Relaxed structures from a DFT study of Ca on C's site in C (Fd-3m)

They can include metastable forms and reference structures, such as a clean host or a free molecule. Learned potentials proposed many of the starting structures, and made any amorphous part.

A periodic cell (C279Ca), relaxed in r2SCAN:
280
Lattice="0 -7.1195 10.6792 -7.1195 -10.6792 0 10.6792 0 -7.1195" pbc="T T T"
Ca 3.542 -10.236 -6.673
C 9.306 -1.408 -6.727
C 4.9 -7.547 -5.778
C 6.678 -5.779 -5.783
C 8.453 -4.007 -5.786
C 8.451 -0.431 -5.8
C 2.898 -9.015 -5.457
C 5.788 -6.665 -4.891
C 7.566 -4.892 -4.894
C 5.785 -3.112 -4.894
C 9.348 -3.113 -4.901
C 7.571 -1.331 -4.898
C 2.187 -10.18 -4.822
C 4.014 -8.375 -4.817
C 3.124 -11.109 -3.995
C 1.286 -9.321 -3.95
C 4.899 -9.337 -3.99
C 6.675 -7.562 -4.004
C 4.898 -5.771 -3.997
C 6.679 -3.998 -4.005
C 4.897 -2.223 -4.005
C 8.461 -2.219 -4.01
C 6.674 -0.441 -4.004
C 3.112 -7.497 -3.938
C 2.227 -12.007 -3.115
C 0.423 -10.229 -3.089
C 4.007 -10.223 -3.107
C 5.786 -8.45 -3.109
C 2.213 -8.429 -3.078
C 0.44 -6.669 -3.108
C 7.564 -6.673 -3.116
C 4.006 -6.637 -3.08
C 2.226 -4.886 -3.106
C 5.789 -4.886 -3.113
C 4.008 -3.11 -3.112
C 7.569 -3.11 -3.117
C 5.787 -1.334 -3.115
C 3.116 -12.903 -2.224
C -2.222 -11.123 -2.226
C 1.332 -11.121 -2.218
C 4.894 -11.121 -2.224
C -0.459 -9.34 -2.209
C 3.11 -9.335 -2.213
C 1.326 -7.552 -2.204
C 4.893 -7.556 -2.217
C -0.449 -5.785 -2.223
C 3.117 -5.764 -2.203
C 6.675 -5.782 -2.226
C 1.337 -4.008 -2.227
C 4.899 -3.998 -2.221
C 8.457 -4.002 -2.227
C 3.118 -2.223 -2.224
C 6.679 -2.222 -2.225
C 2.225 -13.794 -1.335
C 0.446 -12.014 -1.331
C 4.003 -12.009 -1.338
C -1.341 -10.233 -1.326
C 2.221 -10.231 -1.329
C 5.781 -10.233 -1.336
C -3.112 -8.452 -1.334
C 7.559 -8.457 -1.343
C 0.438 -8.45 -1.323
C 4.001 -8.449 -1.329
C -1.337 -6.674 -1.333
C 2.222 -6.664 -1.321
C 5.781 -6.672 -1.336
C 0.445 -4.897 -1.336
C 4.008 -4.884 -1.323
C 7.567 -4.893 -1.338
C 2.231 -3.118 -1.334
C 5.79 -3.112 -1.333
C 4.007 -1.333 -1.332
C 4.891 -12.899 -0.453
C 6.662 -7.567 -0.458
C 8.453 -5.787 -0.452
C -0.446 -4.012 -0.451
C 3.116 -14.685 -0.447
C 1.336 -12.906 -0.443
C -4.003 -11.123 -0.444
C -0.446 -11.124 -0.442
C 3.111 -11.124 -0.444
C -2.229 -9.343 -0.44
C 1.331 -9.342 -0.439
C 4.889 -9.345 -0.446
C -0.449 -7.562 -0.438
C 3.113 -7.56 -0.438
C -3.984 -7.54 -0.435
C -2.22 -5.779 -0.444
C 1.334 -5.781 -0.437
C 4.897 -5.783 -0.441
C 3.121 -4.003 -0.438
C 6.679 -4.006 -0.444
C 1.343 -2.238 -0.448
C 4.901 -2.225 -0.444
C 0.449 -13.797 0.448
C 4.005 -13.784 0.432
C -1.333 -12.015 0.448
C 2.223 -12.014 0.447
C 5.78 -12.015 0.441
C -3.118 -10.234 0.448
C 0.443 -10.233 0.448
C 4 -10.235 0.445
C -1.338 -8.453 0.449
C 2.223 -8.453 0.449
C 5.775 -8.458 0.439
C -4.875 -8.438 0.43
C -3.102 -6.66 0.444
C 0.443 -6.673 0.45
C 4.004 -6.673 0.449
C 7.545 -6.681 0.42
C -1.332 -4.893 0.443
C 2.227 -4.893 0.449
C 5.792 -4.899 0.447
C 9.347 -4.902 0.445
C 0.45 -3.122 0.437
C 4.023 -3.127 0.451
C 2.248 -1.349 0.462
C 1.341 -14.69 1.339
C -3.98 -12.928 1.327
C -0.443 -12.906 1.336
C 3.114 -12.904 1.334
C -2.224 -11.124 1.336
C 1.333 -11.123 1.335
C 4.888 -11.128 1.332
C 6.658 -9.355 1.324
C -4.005 -9.343 1.336
C -0.446 -9.343 1.337
C 3.112 -9.345 1.335
C -2.224 -7.561 1.337
C 1.333 -7.563 1.338
C 4.891 -7.566 1.334
C 8.407 -7.589 1.28
C -0.445 -5.784 1.337
C 3.115 -5.784 1.338
C 6.677 -5.792 1.333
C 10.244 -5.801 1.325
C 1.337 -4.007 1.337
C 4.904 -4.013 1.335
C -0.435 -2.233 1.321
C -5.641 -11.24 1.448
C 4.037 -15.564 2.213
C -1.332 -13.798 2.225
C 2.226 -13.796 2.23
C -6.64 -12.025 2.236
C -3.109 -12.017 2.227
C 0.445 -12.013 2.224
C 4.001 -12.015 2.225
C -4.875 -10.25 2.239
C -1.335 -10.234 2.224
C 2.223 -10.234 2.225
C 5.774 -10.242 2.221
C -3.116 -8.454 2.224
C 0.444 -8.454 2.226
C 4.002 -8.456 2.224
C 7.538 -8.473 2.206
C -1.335 -6.674 2.226
C 2.224 -6.675 2.226
C 5.782 -6.678 2.223
C 9.307 -6.729 2.151
C 0.446 -4.895 2.225
C 4.007 -4.898 2.226
C 7.572 -4.901 2.227
C 2.229 -3.121 2.227
C 1.332 -16.48 3.128
C -0.445 -14.685 3.117
C 3.123 -14.676 3.129
C -5.791 -12.924 3.135
C -2.224 -12.905 3.114
C 1.332 -12.9 3.115
C 4.891 -12.903 3.115
C -3.984 -11.115 3.137
C -0.447 -11.124 3.113
C 3.113 -11.123 3.114
C 6.659 -11.138 3.111
C 8.405 -9.398 3.092
C -2.224 -9.343 3.115
C 1.334 -9.344 3.113
C 4.891 -9.347 3.112
C -0.445 -7.563 3.115
C 3.114 -7.565 3.114
C 6.666 -7.571 3.108
C -2.225 -5.784 3.115
C 1.335 -5.785 3.115
C 4.894 -5.787 3.114
C -0.443 -4.005 3.115
C 3.115 -4.009 3.115
C -1.338 -15.574 4.004
C -3.117 -13.795 4.003
C 0.423 -13.774 4.006
C 4.006 -13.786 4.014
C -4.893 -12.015 4.01
C -1.34 -12.011 4.003
C 2.223 -12.011 4.005
C 5.778 -12.018 4.005
C 7.542 -10.258 3.999
C -3.105 -10.235 4.015
C 0.444 -10.235 4.001
C 4.003 -10.235 4.004
C -1.335 -8.455 4.001
C 2.225 -8.455 4.002
C 5.781 -8.458 4.002
C 0.445 -6.676 4.003
C 4.005 -6.676 4.004
C 7.555 -6.676 4.003
C -1.334 -4.894 4.002
C 2.225 -4.898 4.006
C 0.448 -3.127 4.016
C 2.187 -15.502 4.056
C -0.451 -16.46 4.897
C -2.229 -14.684 4.892
C 1.287 -14.632 4.916
C -4.007 -12.906 4.895
C -0.459 -12.898 4.89
C 3.113 -12.892 4.902
C -2.224 -11.125 4.896
C 1.334 -11.123 4.891
C 4.894 -11.122 4.895
C -4.005 -9.344 4.895
C -0.445 -9.347 4.888
C 3.116 -9.345 4.891
C 6.673 -9.345 4.891
C -2.227 -7.565 4.889
C 1.336 -7.566 4.891
C 4.895 -7.566 4.892
C -0.445 -5.786 4.892
C 3.115 -5.787 4.893
C 1.333 -4.013 4.901
C -3.115 -15.575 5.781
C 0.419 -15.558 5.801
C -4.896 -13.796 5.783
C -1.345 -13.792 5.784
C 2.215 -13.759 5.807
C -3.118 -12.017 5.784
C 0.439 -12.016 5.777
C 4.006 -12.005 5.79
C -1.335 -10.243 5.775
C 2.227 -10.234 5.78
C 0.446 -8.46 5.776
C 4.007 -8.456 5.781
C -1.336 -6.678 5.778
C 2.227 -6.678 5.781
C 5.786 -6.674 5.782
C 0.445 -4.901 5.786
C -2.22 -16.465 6.668
C -4.007 -14.687 6.671
C -0.46 -14.675 6.684
C -2.233 -12.909 6.673
C 1.328 -12.888 6.684
C -4.011 -11.127 6.67
C -0.447 -11.141 6.657
C 3.116 -11.118 6.678
C -2.233 -9.356 6.655
C 1.338 -9.351 6.663
C -0.446 -7.573 6.661
C 3.12 -7.566 6.668
C 1.337 -5.789 6.67
C 0.447 -10.267 7.531
C -1.345 -8.479 7.528
C -3.101 -17.353 7.55
C -4.892 -15.576 7.558
C -1.342 -15.571 7.57
C -3.121 -13.798 7.565
C -1.34 -12.025 7.556
C -3.122 -10.243 7.555
C 2.231 -8.457 7.556
C 0.449 -6.686 7.555
C -3.984 -16.474 8.431
C -5.792 -14.666 8.433
C -2.235 -11.142 8.442
C -0.447 -9.411 8.387
C 1.342 -7.571 8.438
C -2.228 -14.684 8.458
C -4.011 -12.907 8.452
C -4.875 -17.338 9.331
C -4.895 -13.791 9.344
C -3.122 -12.022 9.34
C -1.346 -10.269 9.32
C 0.456 -8.532 9.267
C -0.662 -7.895 9.906
C -5.643 -16.347 10.121

A periodic cell (C279Ca, charge +2, atomic moments summing to 1.4 μB), relaxed in r2SCAN:
280
Lattice="0 -7.1195 10.6792 -7.1195 -10.6792 0 10.6792 0 -7.1195" pbc="T T T"
Ca 3.968 -10.245 -6.694
C 9.296 -1.38 -6.69
C 4.886 -7.547 -5.788
C 6.672 -5.779 -5.784
C 8.448 -4.008 -5.784
C 8.436 -0.44 -5.791
C 2.857 -9.08 -5.52
C 2.182 -10.219 -4.853
C 3.99 -8.409 -4.85
C 5.782 -6.669 -4.892
C 7.561 -4.894 -4.892
C 5.778 -3.115 -4.892
C 9.34 -3.117 -4.893
C 7.558 -1.337 -4.894
C 3.116 -11.117 -3.99
C 1.288 -9.334 -3.961
C 4.886 -9.345 -3.99
C 6.669 -7.563 -4.005
C 3.101 -7.517 -3.958
C 4.89 -5.776 -4.001
C 6.672 -4.002 -4.005
C 4.889 -2.224 -4.003
C 8.452 -2.223 -4.005
C 6.667 -0.444 -4.002
C 2.22 -12.015 -3.111
C 0.422 -10.234 -3.094
C 4.001 -10.231 -3.104
C 5.78 -8.45 -3.112
C 2.21 -8.443 -3.091
C 0.439 -6.67 -3.11
C 4 -6.65 -3.094
C 7.56 -6.674 -3.116
C 2.222 -4.888 -3.109
C 5.782 -4.89 -3.114
C 4.002 -3.113 -3.113
C 7.561 -3.114 -3.115
C 5.781 -1.337 -3.114
C 3.112 -12.906 -2.221
C -2.224 -11.123 -2.226
C 1.329 -11.123 -2.218
C 4.892 -11.124 -2.219
C -0.457 -9.341 -2.213
C 3.106 -9.34 -2.215
C 1.326 -7.556 -2.211
C 4.886 -7.559 -2.222
C -0.447 -5.782 -2.223
C 3.11 -5.771 -2.211
C 6.669 -5.783 -2.227
C 1.331 -4.005 -2.224
C 4.892 -4.001 -2.223
C 8.451 -4.003 -2.227
C 3.111 -2.223 -2.223
C 6.673 -2.224 -2.225
C 2.219 -13.794 -1.335
C 0.442 -12.016 -1.332
C 4 -12.01 -1.336
C -1.339 -10.234 -1.329
C 2.218 -10.233 -1.33
C 5.78 -10.232 -1.334
C 0.438 -8.451 -1.326
C 3.998 -8.452 -1.331
C 7.556 -8.454 -1.342
C -3.097 -8.443 -1.342
C -1.333 -6.67 -1.334
C 2.22 -6.669 -1.326
C 5.776 -6.673 -1.339
C 0.443 -4.895 -1.333
C 4.002 -4.889 -1.329
C 7.561 -4.893 -1.339
C 2.224 -3.115 -1.333
C 5.785 -3.114 -1.335
C 4.006 -1.336 -1.335
C 4.893 -12.895 -0.455
C 6.658 -7.566 -0.457
C -3.965 -7.519 -0.453
C 8.447 -5.785 -0.453
C 3.112 -14.683 -0.45
C 1.332 -12.905 -0.443
C -3.993 -11.118 -0.438
C -0.446 -11.124 -0.442
C 3.109 -11.122 -0.444
C -2.221 -9.34 -0.444
C 1.33 -9.342 -0.44
C 4.886 -9.344 -0.446
C -0.448 -7.561 -0.44
C 3.109 -7.562 -0.441
C -2.218 -5.774 -0.447
C 1.331 -5.783 -0.44
C 4.89 -5.785 -0.444
C -0.45 -4.011 -0.447
C 3.115 -4.005 -0.44
C 6.673 -4.006 -0.445
C 1.326 -2.237 -0.439
C 4.899 -2.227 -0.443
C 0.443 -13.795 0.445
C 4 -13.775 0.425
C -1.332 -12.016 0.446
C 2.22 -12.012 0.445
C 5.78 -12.009 0.441
C -3.106 -10.233 0.448
C 0.442 -10.233 0.447
C 3.998 -10.234 0.445
C -1.335 -8.452 0.449
C 2.22 -8.453 0.447
C 5.772 -8.456 0.439
C -4.857 -8.412 0.436
C -3.098 -6.653 0.447
C 0.443 -6.674 0.449
C 4 -6.675 0.446
C 7.54 -6.676 0.421
C -1.335 -4.893 0.447
C 2.224 -4.897 0.448
C 5.785 -4.898 0.444
C 9.34 -4.895 0.441
C 0.443 -3.125 0.446
C 4.022 -3.132 0.446
C 2.261 -1.371 0.458
C 1.333 -14.686 1.335
C -3.964 -12.946 1.347
C -0.444 -12.906 1.336
C 3.111 -12.899 1.331
C -2.217 -11.127 1.34
C 1.331 -11.122 1.334
C 4.887 -11.123 1.332
C 6.656 -9.35 1.326
C -3.993 -9.346 1.333
C -0.446 -9.342 1.337
C 3.109 -9.344 1.335
C -2.223 -7.56 1.336
C 1.332 -7.564 1.337
C 4.887 -7.566 1.334
C 8.404 -7.576 1.287
C -0.447 -5.785 1.337
C 3.112 -5.787 1.337
C 6.668 -5.789 1.33
C 10.235 -5.793 1.32
C 1.335 -4.014 1.34
C 4.902 -4.016 1.337
C -0.444 -2.238 1.328
C -5.53 -11.374 1.592
C 4.014 -15.535 2.186
C -1.332 -13.799 2.224
C 2.22 -13.791 2.223
C -3.095 -12.024 2.235
C 0.443 -12.012 2.224
C 3.998 -12.011 2.222
C -1.333 -10.233 2.227
C 2.22 -10.234 2.224
C 5.772 -10.238 2.222
C -3.113 -8.451 2.228
C 0.443 -8.453 2.226
C 3.998 -8.456 2.224
C 7.535 -8.466 2.213
C -1.336 -6.674 2.228
C 2.223 -6.677 2.226
C 5.777 -6.677 2.222
C 9.296 -6.693 2.179
C 0.442 -4.899 2.228
C 4.006 -4.902 2.226
C 7.56 -4.897 2.222
C 2.232 -3.137 2.235
C -6.665 -12.051 2.264
C -4.858 -10.243 2.266
C 1.318 -16.472 3.119
C -0.449 -14.685 3.115
C 3.116 -14.67 3.121
C -2.217 -12.911 3.12
C 1.329 -12.899 3.115
C 4.89 -12.897 3.112
C -0.446 -11.123 3.115
C 3.11 -11.122 3.114
C 6.658 -11.133 3.112
C 8.403 -9.391 3.104
C -2.222 -9.344 3.118
C 1.332 -9.343 3.114
C 4.886 -9.346 3.113
C -0.447 -7.563 3.116
C 3.111 -7.567 3.115
C 6.66 -7.569 3.11
C -2.229 -5.785 3.115
C 1.333 -5.788 3.116
C 4.891 -5.789 3.115
C -0.448 -4.01 3.118
C 3.118 -4.017 3.121
C -5.777 -12.947 3.157
C -3.964 -11.132 3.158
C -1.339 -15.575 4.003
C 2.183 -15.534 4.019
C -3.114 -13.798 4.006
C 0.424 -13.776 4.003
C 4 -13.782 4.006
C -4.888 -12.022 4.025
C -1.336 -12.012 4.007
C 2.22 -12.009 4.004
C 5.776 -12.015 4.005
C 7.538 -10.255 4.005
C -3.099 -10.232 4.024
C 0.443 -10.233 4.003
C 3.999 -10.234 4.004
C -1.336 -8.453 4.004
C 2.222 -8.456 4.004
C 5.776 -8.458 4.004
C 0.443 -6.676 4.005
C 4.001 -6.678 4.004
C 7.55 -6.676 4.003
C -1.34 -4.897 4.005
C 2.224 -4.903 4.008
C 0.441 -3.135 4.024
C -0.456 -16.463 4.895
C -2.227 -14.685 4.893
C 1.29 -14.641 4.904
C -4.001 -12.909 4.902
C -0.456 -12.897 4.895
C 3.107 -12.892 4.898
C -2.22 -11.126 4.902
C 1.331 -11.121 4.894
C 4.889 -11.122 4.895
C -4.009 -9.343 4.896
C -0.447 -9.345 4.891
C 3.111 -9.344 4.893
C 6.664 -9.347 4.895
C -2.23 -7.565 4.891
C 1.333 -7.566 4.892
C 4.889 -7.566 4.893
C -0.449 -5.786 4.893
C 3.114 -5.788 4.894
C 1.335 -4.016 4.903
C -3.114 -15.575 5.779
C 0.42 -15.564 5.793
C -4.895 -13.795 5.784
C -1.343 -13.792 5.785
C 2.212 -13.77 5.795
C -3.115 -12.015 5.788
C 0.44 -12.013 5.781
C 4.001 -12.008 5.787
C -1.336 -10.237 5.781
C 2.223 -10.233 5.783
C 0.443 -8.456 5.779
C 4.001 -8.456 5.783
C -1.34 -6.675 5.779
C 2.224 -6.678 5.782
C 5.782 -6.676 5.781
C 0.442 -4.9 5.785
C -2.219 -16.462 6.665
C -4.001 -14.681 6.666
C -0.456 -14.677 6.679
C -2.228 -12.905 6.674
C 1.326 -12.892 6.682
C -4.01 -11.123 6.672
C -0.45 -11.134 6.664
C 3.11 -11.119 6.677
C -2.236 -9.351 6.661
C 1.331 -9.347 6.669
C -0.452 -7.569 6.663
C 3.114 -7.565 6.67
C 1.335 -5.785 6.667
C -3.099 -17.355 7.545
C -4.888 -15.567 7.544
C 0.443 -10.255 7.543
C -1.35 -8.466 7.538
C -1.338 -15.571 7.566
C -3.116 -13.792 7.562
C -1.339 -12.019 7.561
C -3.123 -10.237 7.56
C 2.223 -8.456 7.562
C 0.442 -6.677 7.553
C -3.965 -16.454 8.413
C -5.779 -14.642 8.411
C -4.006 -12.895 8.447
C -2.234 -11.134 8.447
C -0.459 -9.391 8.406
C 1.325 -7.561 8.441
C -2.219 -14.677 8.451
C -4.858 -17.341 9.308
C -4.89 -13.773 9.335
C -3.12 -12.014 9.341
C -1.349 -10.257 9.333
C 0.427 -8.5 9.3
C -5.527 -16.204 9.982
C -0.722 -7.842 9.959

A periodic cell (C279Ca, charge -1, atomic moments summing to 0.7 μB), relaxed in r2SCAN:
280
Lattice="0 -7.1195 10.6792 -7.1195 -10.6792 0 10.6792 0 -7.1195" pbc="T T T"
Ca 3.687 -10.247 -6.664
C 9.301 -1.399 -6.726
C 4.893 -7.554 -5.779
C 6.676 -5.78 -5.783
C 8.452 -4.007 -5.786
C 8.454 -0.433 -5.798
C 2.859 -9.02 -5.464
C 5.784 -6.668 -4.893
C 7.565 -4.893 -4.894
C 5.784 -3.112 -4.894
C 9.349 -3.111 -4.901
C 7.571 -1.33 -4.9
C 2.181 -10.183 -4.832
C 3.991 -8.382 -4.824
C 3.122 -11.109 -4
C 1.287 -9.334 -3.953
C 4.893 -9.338 -3.996
C 6.672 -7.563 -4.005
C 4.896 -5.772 -3.997
C 6.678 -3.999 -4.005
C 4.895 -2.224 -4.004
C 8.461 -2.219 -4.01
C 6.674 -0.443 -4.003
C 3.119 -7.5 -3.941
C 2.228 -12.007 -3.117
C 0.419 -10.229 -3.087
C 4.005 -10.225 -3.11
C 5.782 -8.451 -3.112
C 2.213 -8.433 -3.083
C 0.441 -6.67 -3.109
C 7.562 -6.674 -3.117
C 4.002 -6.636 -3.079
C 2.225 -4.887 -3.106
C 5.787 -4.887 -3.113
C 4.006 -3.11 -3.112
C 7.569 -3.11 -3.117
C 5.787 -1.334 -3.115
C 3.115 -12.904 -2.224
C -2.222 -11.124 -2.226
C 1.331 -11.121 -2.219
C 4.893 -11.121 -2.225
C -0.46 -9.342 -2.208
C 3.109 -9.336 -2.215
C 1.328 -7.555 -2.207
C 4.89 -7.555 -2.219
C -0.447 -5.785 -2.224
C 3.116 -5.763 -2.202
C 6.674 -5.782 -2.226
C 1.336 -4.007 -2.227
C 4.898 -3.999 -2.221
C 8.456 -4.002 -2.228
C 3.116 -2.223 -2.223
C 6.679 -2.223 -2.226
C 2.225 -13.794 -1.335
C 0.447 -12.015 -1.331
C 4.003 -12.008 -1.339
C -1.341 -10.233 -1.325
C 2.221 -10.231 -1.33
C 5.781 -10.233 -1.336
C -3.109 -8.451 -1.336
C 0.438 -8.45 -1.323
C 7.558 -8.456 -1.343
C 4 -8.45 -1.33
C -1.335 -6.672 -1.333
C 2.222 -6.665 -1.322
C 5.779 -6.673 -1.338
C 0.446 -4.896 -1.335
C 4.006 -4.883 -1.322
C 7.567 -4.894 -1.338
C 2.227 -3.115 -1.332
C 5.79 -3.113 -1.333
C 4.007 -1.333 -1.332
C 4.891 -12.897 -0.455
C 6.66 -7.565 -0.46
C 8.452 -5.787 -0.452
C -0.445 -4.01 -0.45
C 3.115 -14.685 -0.447
C 1.336 -12.906 -0.443
C -4.001 -11.123 -0.443
C -0.445 -11.124 -0.442
C 3.111 -11.123 -0.444
C -2.228 -9.343 -0.44
C 1.331 -9.342 -0.439
C 4.888 -9.344 -0.446
C -0.448 -7.562 -0.438
C 3.112 -7.56 -0.439
C -3.978 -7.535 -0.434
C -2.218 -5.776 -0.443
C 1.334 -5.781 -0.438
C 4.896 -5.783 -0.441
C 3.12 -4.002 -0.437
C 6.679 -4.006 -0.444
C 1.337 -2.232 -0.447
C 4.902 -2.226 -0.443
C 0.449 -13.798 0.448
C 4.006 -13.781 0.43
C -1.332 -12.015 0.448
C 2.223 -12.015 0.447
C 5.78 -12.014 0.441
C -3.116 -10.234 0.449
C 0.443 -10.233 0.448
C 4 -10.235 0.444
C -1.337 -8.453 0.449
C 2.223 -8.453 0.449
C 5.775 -8.457 0.439
C -4.869 -8.432 0.426
C -3.099 -6.656 0.444
C 0.444 -6.672 0.45
C 4.004 -6.674 0.449
C 7.541 -6.682 0.417
C -1.331 -4.891 0.444
C 2.226 -4.893 0.45
C 5.792 -4.901 0.447
C 9.348 -4.903 0.446
C 0.449 -3.118 0.439
C 4.027 -3.131 0.451
C 2.257 -1.357 0.468
C 1.341 -14.691 1.339
C -3.973 -12.934 1.327
C -0.442 -12.907 1.336
C 3.113 -12.904 1.334
C -2.222 -11.125 1.337
C 1.333 -11.123 1.335
C 4.888 -11.127 1.333
C 6.659 -9.353 1.326
C -4.003 -9.344 1.336
C -0.446 -9.342 1.338
C 3.112 -9.345 1.335
C -2.223 -7.56 1.337
C 1.334 -7.563 1.338
C 4.891 -7.566 1.334
C 8.408 -7.576 1.282
C -0.445 -5.783 1.337
C 3.115 -5.785 1.338
C 6.676 -5.792 1.332
C 10.242 -5.8 1.329
C 1.337 -4.006 1.337
C 4.907 -4.016 1.335
C -0.436 -2.228 1.321
C -5.597 -11.28 1.491
C 4.039 -15.559 2.207
C -1.331 -13.799 2.225
C 2.227 -13.798 2.23
C -6.636 -12.031 2.243
C -3.104 -12.018 2.229
C 0.446 -12.013 2.224
C 4 -12.016 2.225
C -4.866 -10.254 2.248
C -1.334 -10.233 2.226
C 2.223 -10.234 2.225
C 5.774 -10.242 2.221
C -3.115 -8.454 2.224
C 0.445 -8.453 2.226
C 4.002 -8.456 2.224
C 7.539 -8.471 2.208
C -1.334 -6.674 2.226
C 2.225 -6.675 2.227
C 5.783 -6.678 2.223
C 9.302 -6.726 2.161
C 0.446 -4.895 2.225
C 4.008 -4.899 2.227
C 7.572 -4.902 2.228
C 2.232 -3.124 2.229
C 1.337 -16.478 3.125
C -0.445 -14.685 3.115
C 3.12 -14.681 3.128
C -5.79 -12.929 3.14
C -2.222 -12.906 3.115
C 1.331 -12.901 3.115
C 4.889 -12.905 3.116
C -3.976 -11.114 3.145
C -0.446 -11.123 3.113
C 3.112 -11.124 3.114
C 6.658 -11.14 3.113
C 8.406 -9.396 3.104
C -2.222 -9.343 3.117
C 1.334 -9.344 3.114
C 4.891 -9.347 3.113
C -0.444 -7.563 3.116
C 3.115 -7.565 3.114
C 6.668 -7.571 3.109
C -2.226 -5.784 3.115
C 1.335 -5.785 3.116
C 4.895 -5.788 3.114
C -0.444 -4.006 3.115
C 3.116 -4.01 3.116
C -1.336 -15.575 4.004
C -3.115 -13.795 4.004
C 0.42 -13.772 4.006
C 4.003 -13.79 4.012
C -4.891 -12.016 4.013
C -1.34 -12.01 4.005
C 2.223 -12.011 4.005
C 5.776 -12.02 4.004
C 7.538 -10.261 3.999
C -3.1 -10.235 4.021
C 0.444 -10.235 4.002
C 4.003 -10.235 4.003
C -1.334 -8.454 4.002
C 2.225 -8.456 4.003
C 5.782 -8.458 4.002
C 0.446 -6.676 4.004
C 4.005 -6.677 4.004
C 7.559 -6.676 4.002
C -1.335 -4.895 4.003
C 2.226 -4.9 4.007
C 0.448 -3.131 4.02
C 2.183 -15.513 4.052
C -0.449 -16.462 4.895
C -2.228 -14.685 4.892
C 1.288 -14.634 4.904
C -4.006 -12.906 4.897
C -0.46 -12.896 4.89
C 3.111 -12.894 4.901
C -2.222 -11.123 4.9
C 1.334 -11.123 4.892
C 4.893 -11.123 4.896
C -4.006 -9.343 4.895
C -0.445 -9.346 4.89
C 3.116 -9.345 4.891
C 6.672 -9.347 4.892
C -2.228 -7.565 4.89
C 1.336 -7.567 4.892
C 4.895 -7.567 4.892
C -0.446 -5.786 4.893
C 3.115 -5.788 4.894
C 1.333 -4.016 4.903
C -3.113 -15.576 5.781
C 0.421 -15.56 5.798
C -4.895 -13.796 5.784
C -1.344 -13.793 5.784
C 2.215 -13.764 5.803
C -3.117 -12.017 5.786
C 0.439 -12.017 5.776
C 4.004 -12.007 5.789
C -1.333 -10.242 5.779
C 2.227 -10.234 5.78
C 0.446 -8.459 5.778
C 4.006 -8.456 5.782
C -1.336 -6.678 5.779
C 2.226 -6.679 5.783
C 5.788 -6.674 5.78
C 0.445 -4.903 5.788
C -2.217 -16.466 6.666
C -4.006 -14.687 6.671
C -0.457 -14.678 6.681
C -2.232 -12.909 6.674
C 1.33 -12.891 6.682
C -4.01 -11.126 6.671
C -0.445 -11.142 6.657
C 3.115 -11.119 6.678
C -2.231 -9.353 6.659
C 1.337 -9.351 6.665
C -0.447 -7.573 6.663
C 3.119 -7.567 6.669
C 1.336 -5.79 6.673
C -3.097 -17.353 7.547
C 0.445 -10.268 7.53
C -1.344 -8.475 7.532
C -4.891 -15.576 7.556
C -1.34 -15.571 7.569
C -3.12 -13.798 7.565
C -1.339 -12.024 7.557
C -3.121 -10.241 7.557
C 2.227 -8.456 7.56
C 0.447 -6.685 7.559
C -3.977 -16.475 8.426
C -5.792 -14.661 8.429
C -2.232 -11.139 8.445
C -0.44 -9.407 8.391
C 1.336 -7.57 8.445
C -2.226 -14.683 8.457
C -4.01 -12.905 8.452
C -4.868 -17.334 9.324
C -4.894 -13.788 9.342
C -3.12 -12.02 9.34
C -1.345 -10.265 9.324
C 0.434 -8.525 9.274
C -0.701 -7.888 9.91
C -5.608 -16.314 10.085
